Computed properties of CH3N3O2Se (P-1)

CH3N3O2Se was modelled from CH3N3O2S (P-1) by replacing S by Se.

We optimised the atoms and lattice with plane-wave HSE06+D3 in VASP, keeping the symmetry. We then ran TM (VASP) on the result. For comparison we relaxed it with r2SCAN+D3(BJ) (our DFT code).

Computing times, on virtual CPUs of a shared AMD EPYC server
Method | k-points | One run
HSE06+D3 (VASP) | 3×3×2 | not given
r2SCAN+D3(BJ) (our DFT code) | 4×4×3 | 62 s on 1 CPU
TM (VASP) | 4×4×3 | not given
r2SCAN+D3(BJ)-ATM (our DFT code) | 4×4×3 | 24 s on 1 CPU
HISS (our DFT code) | 3×3×2 | 82 s on 1 CPU
HSE06+BSE (VASP) | 4×4×4 | not given
One run is the wall time to compute the 20-atom cell from scratch, at fixed geometry with those k-points, plus any analysis of its bands, orbitals and charges, which differs between methods. Semilocal runs correct the energies, forces and stresses of HSE06+D3 (VASP) and HISS (our DFT code) for a coarse k-mesh, and a single run's time leaves them out. The time of a method with +BSE in its name includes its semilocal bands and screening, but not the run whose gap it borrows.

The formation energy's elemental references include diamond-cubic C. HSE06+D3 (VASP): In tests on layered crystals, this functional mostly had a layer's own lattice within 1%, but put the layers 2 to 3% too far apart. TM is Tao and Mo's meta-GGA, which comes from an expansion of the density matrix. TM typically makes a semiconductor's gap 1.0 eV too narrow. The HSE06+D3 k-mesh is coarse, which can put its gap about 0.05 eV off.

Method | Band gap (eV) | Formation energy (eV/atom) | Volume per atom (Å³)
HSE06+D3 | 5.13 | n/a | 12.06
r2SCAN+D3(BJ) | 3.85 | 0.059 | 11.63
TM | 3.84 | n/a | n/a

In HSE06+D3 the gap is indirect. Local-orbital LDA in the program CP2K has no result, as its relaxation didn't settle in 14 steps. The machine-learned potential SevenNet-0+D3(BJ) has no result, as it relaxes the crystal to another structure. Excitons were added by the Bethe-Salpeter equation (HSE06+BSE, in VASP), on PBEsol bands moved rigidly to the gap of HSE06+D3. In tests, such excitons' binding energies lay up to 35% above those of published calculations. The ions are held still. In a polar crystal their screening weakens the real binding, at times severalfold if it is well under 1 eV. HSE06's gap is often 1 to 3 eV too narrow in a wide-gap crystal, and about 1 eV in a thin film, which puts the excitons too low by as much, and an index up to 15% too high. In HSE06+BSE, the lowest direct exciton's binding energy is 3.27 eV and the lowest bright exciton's energy is 3.10 eV. The binding energy counts from the smallest direct gap, and that exciton is dark or weak.

At 0 K, rVV10 in our DFT code finds no imaginary vibration at the zone centre. In r2SCAN+D3(BJ) it is unstable against its elements.

The crystal is triclinic, P-1 (No. 2), with a = 5.804 Å, b = 6.061 Å, c = 7.812 Å, α = 69.5°, β = 70.4°, γ = 88.1°. Its sites are H 2i (0.097, 0.186, 0.538), 2i (0.806, 0.022, 0.272), 2i (0.414, 0.209, 0.526); C 2i (0.223, 0.156, 0.620); N 2i (0.589, 0.641, 0.160), 2i (0.363, 0.244, 0.015), 2i (0.336, 0.142, 0.173); O 2i (0.172, 0.635, 0.609), 2i (0.103, 0.726, 0.053); Se 2i (0.144, 0.367, 0.758).